Mn2Mo2Fe (P4/n)

This crystal was built from Mo4Cr (I4/m) by replacing Cr by Fe, then making a 2 + 2 superlattice of Mo and Mn (001) planes.

The geometry is from PBEsol (VASP, 500 eV cutoff) under symmetry constraints. Single-point runs followed with r2SCAN (VASP). Values from the machine-learned potential SevenNet-l3i5 follow a separate relaxation.

Computing times, on virtual CPUs of a shared Intel Xeon server
Method | k-points | One run
PBEsol (VASP) | 5×5×5 | not given
r2SCAN (VASP) | 5×5×5 | not given
SevenNet-l3i5 | n/a | 1.6 s on 1 CPU
PBEsol+DMFT (w2dynamics) | 6×6×6 | 21 min on 16 CPUs
One run is the wall time to compute the 20-atom cell from scratch, at fixed geometry with those k-points, plus any analysis of its bands, orbitals and charges, which differs between methods. DMFT's k-points and times are for primitive cells, which can have fewer atoms, and one run covers its bands and all the iterations of its loop.

The formation energy's elemental references include antiferromagnetic fcc Mn. The density of states is a broadened average over interpolated bands, and can be 20% or more from the value at the Fermi level itself. The spins were started parallel, and another order may lie lower.

The crystal is tetragonal (P4/n). Its primitive cell in POSCAR format:
Mn2Mo2Fe
1.0
0 0 5.7899
6.6296 0 0
0 6.6296 0
Fe Mn Mo
4 8 8
Direct
0.0125 0 0
0.2375 0.5 0.5
0.4877 0 0
0.7623 0.5 0.5
0.003 0.7937 0.5959
0.247 0.2937 0.0959
0.003 0.2063 0.4041
0.247 0.7063 0.9041
0.003 0.4041 0.7937
0.247 0.9041 0.2937
0.003 0.5959 0.2063
0.247 0.0959 0.7063
0.4821 0.8 0.6026
0.7679 0.3 0.1026
0.4821 0.2 0.3974
0.7679 0.7 0.8974
0.4821 0.3974 0.8
0.7679 0.8974 0.3
0.4821 0.6026 0.2
0.7679 0.1026 0.7

Property | PBEsol | SevenNet-l3i5 | r2SCAN
Formation energy (eV/atom) | 0.138 | 0.079 | n/a
Spin moment per atom (μB) | 0.89 | n/a | 1.21
Volume per atom (Å³) | 12.72 | 12.67 | n/a
Bulk modulus (GPa) | n/a | 232 | n/a
Density of states within 0.4 eV of E_F (states/eV per atom) | 1.15 | n/a | 0.96

It has no band gap in PBEsol, and the states at the Fermi level are mainly Mn d and Mo d. Dynamical mean-field theory (PBEsol+DMFT in w2dynamics; U = 6.6 eV and J = 0.82 eV on Fe d; U = 6 eV and J = 0.76 eV on Mn d; U = 3.2 eV and J = 0.53 eV on Mo d) describes the paramagnet at 600 K. Such results depend on U and J. The paramagnet is a metal whose quasiparticles are damped, so its mass enhancement is rough. It has a mass enhancement of 3.2 and unscreened d moments of up to 1.6 μB.

At 0 K, SevenNet-l3i5 finds no imaginary vibration at the zone centre. In PBEsol it is unstable against its elements.